Computed properties of WIrO4 (P-421m)

WIrO4 was modelled from WRuO4 (P-421m; itself made from RuO2 by substitution) by replacing Ru by Ir.

Method
PBEsol: plane-wave DFT (VASP), gave the structure

Computing times, on virtual CPUs of a shared server
Method | k-points | One run
PBEsol (VASP) | 7×7×6 | 3.9 min on 1 CPU
revTPSS (VASP) | 7×7×6 | 4.5 min on 2 CPUs
One run is the wall time to compute the 12-atom cell from scratch, at fixed geometry with those k-points, plus any analysis of its bands, orbitals and charges, which differs between methods.

The density of states is a broadened average over interpolated bands, and can be 20% or more from the value at the Fermi level itself.

Structure
The crystal is tetragonal (P-421m). Its primitive cell in fractional coordinates:
a, b, c = 4.581, 4.581, 6.313 Å; α, β, γ = 90°, 90°, 90°
O 0.3041 0.1959 0.884
O 0.6959 0.8041 0.884
O 0.1906 0.6906 0.6331
O 0.8094 0.3094 0.6331
O 0.3094 0.1906 0.3669
O 0.6906 0.8094 0.3669
O 0.1959 0.6959 0.116
O 0.8041 0.3041 0.116
Ir 0.5 0 0.6256
Ir 0 0.5 0.3744
W 0 0.5 0.8662
W 0.5 0 0.1338

Properties
Property | PBEsol
Formation energy (eV/atom) | −1.412
Volume per atom (Å³) | 11.04
Density of states within 0.4 eV of E_F (states/eV per atom) | 0.46

It has no band gap in PBEsol, and the states at the Fermi level are mainly W d. The machine-learned potential PET-MAD-S 1.6 has no result, as it relaxes the crystal to another structure.